Relaxed structures: Ni2AuSn4

In Ni2AuSn4, every Au atom was replaced by Cu, Pd or Ag. Each began in the structure of Ni2AuSn4, and the atoms and the lattice relaxed within its symmetry.

Ni2AuSn4 (R-3m), relaxed in optPBE-vdW (VASP):
{"group": "R-3m", "cell": {"a": 4.317, "c": 27.126}, "sites": [["Au", "3a", 0, 0, 0], ["Ni", "6c", 0, 0, 0.0997], ["Sn", "6c", 0, 0, 0.2004], ["Sn", "6c", 0, 0, 0.389]]}

Ni2CuSn4 (R-3m), relaxed in optPBE-vdW (VASP):
{"group": "R-3m", "cell": {"a": 4.251, "c": 26.411}, "sites": [["Cu", "3a", 0, 0, 0], ["Ni", "6c", 0, 0, 0.0962], ["Sn", "6c", 0, 0, 0.2018], ["Sn", "6c", 0, 0, 0.3835]]}

Ni2PdSn4 (R-3m), relaxed in PBEsol (VASP):
{"group": "R-3m", "cell": {"a": 4.133, "c": 26.663}, "sites": [["Ni", "6c", 0, 0, 0.0985], ["Pd", "3a", 0, 0, 0], ["Sn", "6c", 0, 0, 0.2005], ["Sn", "6c", 0, 0, 0.3843]]}

Ni2PdSn4 (R-3m), relaxed in optPBE-vdW (VASP):
{"group": "R-3m", "cell": {"a": 4.219, "c": 27.278}, "sites": [["Ni", "6c", 0, 0, 0.0985], ["Pd", "3a", 0, 0, 0], ["Sn", "6c", 0, 0, 0.2005], ["Sn", "6c", 0, 0, 0.3842]]}

Ni2AgSn4 (R-3m), relaxed in optPBE-vdW (VASP):
{"group": "R-3m", "cell": {"a": 4.317, "c": 27.204}, "sites": [["Ag", "3a", 0, 0, 0], ["Ni", "6c", 0, 0, 0.1002], ["Sn", "6c", 0, 0, 0.2009], ["Sn", "6c", 0, 0, 0.3911]]}

Ni2CuSn4 (R-3m), held on the lattice of Ni2AuSn4, relaxed in r2SCAN (VASP):
{"group": "R-3m", "cell": {"a": 4.24, "c": 26.614}, "sites": [["Cu", "3a", 0, 0, 0], ["Ni", "6c", 0, 0, 0.0963], ["Sn", "6c", 0, 0, 0.2016], ["Sn", "6c", 0, 0, 0.3846]]}

Ni2CuSn4 (R-3m), held on the lattice of Ni2AuSn4, relaxed in PBEsol (VASP):
{"group": "R-3m", "cell": {"a": 4.218, "c": 26.464}, "sites": [["Cu", "3a", 0, 0, 0], ["Ni", "6c", 0, 0, 0.0961], ["Sn", "6c", 0, 0, 0.2017], ["Sn", "6c", 0, 0, 0.3838]]}

Ni2CuSn4 (R-3m), held on the lattice of Ni2AuSn4, relaxed in optPBE-vdW (VASP):
{"group": "R-3m", "cell": {"a": 4.316, "c": 27.128}, "sites": [["Cu", "3a", 0, 0, 0], ["Ni", "6c", 0, 0, 0.0961], ["Sn", "6c", 0, 0, 0.2017], ["Sn", "6c", 0, 0, 0.3841]]}
